Relaxed structures: VO2

Films of VO2 with (110) faces were cut to different thicknesses. Each has the bulk's composition, and bare surfaces. The in-plane lattice was held at the bulk's, and all atoms relaxed.

The (110) surface of VO2 (Cmcm), 4.7 Å film, spin-polarized, relaxed in r2SCAN:
12
Lattice="6.066 0 0 0 5.0003 0 0 0 16.3037" pbc="T T F"
O 3.177 0.52 6.687
O 5.921 0.52 6.687
V 4.549 4.785 7.324
O 4.549 2.991 7.424
O 1.516 3.007 7.464
V 0 1.856 8.152
V 3.033 1.856 8.152
O 4.549 0.706 8.839
O 1.516 0.721 8.88
V 1.516 3.928 8.98
O 0.144 3.193 9.617
O 2.888 3.193 9.617

The (110) surface of VO2 (Cmcm), 4.7 Å film, spin-polarized, relaxed in PBEsol:
12
Lattice="5.8957 0 0 0 5.0105 0 0 0 16.3037" pbc="T T F"
O 3.049 0.568 6.689
O 5.794 0.568 6.689
V 4.422 4.811 7.316
O 1.474 2.994 7.446
O 4.422 3.005 7.404
V 0 1.86 8.152
V 2.948 1.86 8.152
O 1.474 0.715 8.9
O 4.422 0.726 8.857
V 1.474 3.92 8.987
O 0.101 3.152 9.614
O 2.847 3.152 9.614

The (110) surface of VO2 (Cmcm), 9.3 Å film, spin-polarized, relaxed in r2SCAN:
24
Lattice="6.066 0 0 0 5.0003 0 0 0 20.9561" pbc="T T F"
V 4.549 4.439 6.65
O 3.186 0.342 6.968
O 5.913 0.342 6.968
O 1.516 2.45 7.205
O 4.549 2.74 7.219
V 0.075 1.91 8.109
V 2.958 1.91 8.109
O 1.516 0.987 9.201
O 4.549 1.27 9.306
O 0.183 3.511 9.293
O 2.85 3.511 9.293
V 1.516 4.315 9.864
V 4.549 1.255 11.092
O 3.216 2.058 11.663
O 5.883 2.058 11.663
O 1.516 4.3 11.651
O 4.549 4.583 11.755
V 3.108 3.659 12.847
V 5.991 3.659 12.847
O 1.516 2.829 13.737
O 4.549 3.119 13.751
O 0.153 0.227 13.988
O 2.88 0.227 13.988
V 1.516 1.13 14.306

The (110) surface of VO2 (Cmcm), 9.3 Å film, spin-polarized, relaxed in PBEsol:
24
Lattice="5.8957 0 0 0 5.0105 0 0 0 20.9561" pbc="T T F"
V 4.422 4.423 6.724
O 3.06 0.343 7.039
O 5.784 0.343 7.039
O 1.474 2.52 7.102
O 4.422 2.706 7.221
V 0.118 1.891 8.111
V 2.83 1.891 8.111
O 1.474 0.967 9.177
O 4.422 1.269 9.33
O 0.152 3.454 9.28
O 2.796 3.454 9.28
V 1.474 4.289 9.863
V 4.422 1.291 11.094
O 1.474 4.312 11.626
O 3.1 2.127 11.676
O 5.743 2.127 11.676
O 4.422 4.614 11.779
V 3.066 3.69 12.845
V 5.778 3.69 12.845
O 1.474 2.875 13.735
O 0.112 0.227 13.917
O 2.836 0.227 13.917
O 4.422 3.061 13.854
V 1.474 1.158 14.232
